Relaxed structures: Ru2RhAl3

One point defect at a time was put into Ru2RhAl3: Al vacancy (next to 8 Ru); Al vacancy (next to 4 Rh and 4 Ru); Ru vacancy. The perfect cell has 24 atoms. Its lattice was held, and the atoms relaxed.

Ru2RhAl3 (P4/mmm), relaxed in r2SCAN+SOC:
{"group": "P4/mmm", "cell": {"a": 2.979, "c": 8.952}, "sites": [["Al", "1d", 0.5, 0.5, 0.5], ["Al", "2h", 0.5, 0.5, 0.1708], ["Rh", "1a", 0, 0, 0], ["Ru", "2g", 0, 0, 0.3329]]}

A neutral Al vacancy (next to 8 Ru) in Ru2RhAl3 (P4/mmm), 24-atom cell, relaxed in r2SCAN:
{"group": "I4/mmm", "cell": {"a": 5.957, "c": 17.903}, "sites": [["Al", "2a", 0, 0, 0], ["Al", "4c", 0, 0.5, 0], ["Al", "4e", 0, 0, 0.1616], ["Al", "4e", 0, 0, 0.3342], ["Al", "8g", 0, 0.5, 0.1644], ["Rh", "8f", 0.25, 0.25, 0.25], ["Ru", "16m", 0.2454, 0.2454, 0.4185]]}

A neutral Al vacancy (next to 8 Ru) in Ru2RhAl3 (P4/mmm), 24-atom cell, relaxed in PBEsol:
{"group": "I4/mmm", "cell": {"a": 5.946, "c": 17.858}, "sites": [["Al", "2a", 0, 0, 0], ["Al", "4c", 0, 0.5, 0], ["Al", "4e", 0, 0, 0.1616], ["Al", "4e", 0, 0, 0.3343], ["Al", "8g", 0, 0.5, 0.1646], ["Rh", "8f", 0.25, 0.25, 0.25], ["Ru", "16m", 0.245, 0.245, 0.4187]]}

A neutral Al vacancy (next to 8 Ru) in Ru2RhAl3 (P4/mmm), 24-atom cell, relaxed in r2SCAN+SOC:
{"group": "I4/mmm", "cell": {"a": 5.958, "c": 17.904}, "sites": [["Al", "2a", 0, 0, 0], ["Al", "4c", 0, 0.5, 0], ["Al", "4e", 0, 0, 0.1616], ["Al", "4e", 0, 0, 0.3342], ["Al", "8g", 0, 0.5, 0.1645], ["Rh", "8f", 0.25, 0.25, 0.25], ["Ru", "16m", 0.2454, 0.2454, 0.4185]]}

A neutral Al vacancy (next to 4 Rh and 4 Ru) in Ru2RhAl3 (P4/mmm), 24-atom cell, relaxed in r2SCAN:
{"group": "I4mm", "cell": {"a": 5.957, "c": 17.903}, "sites": [["Al", "2a", 0, 0, 0.1684], ["Al", "2a", 0, 0, 0.5034], ["Al", "2a", 0, 0, 0.6674], ["Al", "2a", 0, 0, 0.8367], ["Al", "2a", 0, 0, 0.9948], ["Al", "4b", 0, 0.5, 0.1661], ["Al", "4b", 0, 0.5, 0.3333], ["Al", "4b", 0, 0.5, 0.4999], ["Rh", "8c", 0.25, 0.25, 0.7505], ["Ru", "8c", 0.2403, 0.2403, 0.4152], ["Ru", "8c", 0.2474, 0.2474, 0.0832]]}

A neutral Al vacancy (next to 4 Rh and 4 Ru) in Ru2RhAl3 (P4/mmm), 24-atom cell, relaxed in PBEsol:
{"group": "I4mm", "cell": {"a": 5.946, "c": 17.858}, "sites": [["Al", "2a", 0, 0, 0.1689], ["Al", "2a", 0, 0, 0.5032], ["Al", "2a", 0, 0, 0.6676], ["Al", "2a", 0, 0, 0.8364], ["Al", "2a", 0, 0, 0.9946], ["Al", "4b", 0, 0.5, 0.1664], ["Al", "4b", 0, 0.5, 0.3331], ["Al", "4b", 0, 0.5, 0.4997], ["Rh", "8c", 0.2498, 0.2498, 0.2507], ["Ru", "8c", 0.2402, 0.2402, 0.415], ["Ru", "8c", 0.2472, 0.2472, 0.0832]]}

A neutral Al vacancy (next to 4 Rh and 4 Ru) in Ru2RhAl3 (P4/mmm), 24-atom cell, relaxed in r2SCAN+SOC:
{"group": "I4mm", "cell": {"a": 5.958, "c": 17.904}, "sites": [["Al", "2a", 0, 0, 0.1682], ["Al", "2a", 0, 0, 0.5034], ["Al", "2a", 0, 0, 0.6675], ["Al", "2a", 0, 0, 0.8365], ["Al", "2a", 0, 0, 0.9949], ["Al", "4b", 0, 0.5, 0.1661], ["Al", "4b", 0, 0.5, 0.3333], ["Al", "4b", 0, 0.5, 0.4999], ["Rh", "8c", 0.2499, 0.2499, 0.2505], ["Ru", "8c", 0.2405, 0.2405, 0.4152], ["Ru", "8c", 0.2475, 0.2475, 0.0832]]}

A neutral Ru vacancy in Ru2RhAl3 (P4/mmm), 24-atom cell, relaxed in r2SCAN:
{"group": "I4mm", "cell": {"a": 5.957, "c": 17.903}, "sites": [["Al", "8c", 0.2496, 0.2496, 0.7497], ["Al", "8c", 0.2499, 0.2499, 0.0861], ["Al", "8c", 0.2499, 0.2499, 0.4144], ["Rh", "2a", 0, 0, 0.0018], ["Rh", "2a", 0, 0, 0.4997], ["Rh", "4b", 0, 0.5, 0.001], ["Ru", "2a", 0, 0, 0.3326], ["Ru", "2a", 0, 0, 0.6664], ["Ru", "2a", 0, 0, 0.8336], ["Ru", "4b", 0, 0.5, 0.166], ["Ru", "4b", 0, 0.5, 0.3323]]}

A neutral Ru vacancy in Ru2RhAl3 (P4/mmm), 24-atom cell, relaxed in PBEsol:
{"group": "I4mm", "cell": {"a": 5.946, "c": 17.858}, "sites": [["Al", "8c", 0.2481, 0.2481, 0.2493], ["Al", "8c", 0.249, 0.249, 0.086], ["Al", "8c", 0.2498, 0.2498, 0.9148], ["Rh", "2a", 0, 0, 0.0013], ["Rh", "2a", 0, 0, 0.5002], ["Rh", "4b", 0, 0.5, 0.0011], ["Ru", "2a", 0, 0, 0.3334], ["Ru", "2a", 0, 0, 0.6669], ["Ru", "2a", 0, 0, 0.8326], ["Ru", "4b", 0, 0.5, 0.1661], ["Ru", "4b", 0, 0.5, 0.3322]]}

A neutral Ru vacancy in Ru2RhAl3 (P4/mmm), 24-atom cell, relaxed in r2SCAN+SOC:
{"group": "I4mm", "cell": {"a": 5.958, "c": 17.904}, "sites": [["Al", "8c", 0.2498, 0.2498, 0.7497], ["Al", "8c", 0.2498, 0.2498, 0.086], ["Al", "8c", 0.2499, 0.2499, 0.4145], ["Rh", "2a", 0, 0, 0.0017], ["Rh", "2a", 0, 0, 0.4998], ["Rh", "4b", 0, 0.5, 0.001], ["Ru", "2a", 0, 0, 0.3327], ["Ru", "2a", 0, 0, 0.6665], ["Ru", "2a", 0, 0, 0.8335], ["Ru", "4b", 0, 0.5, 0.166], ["Ru", "4b", 0, 0.5, 0.3323]]}
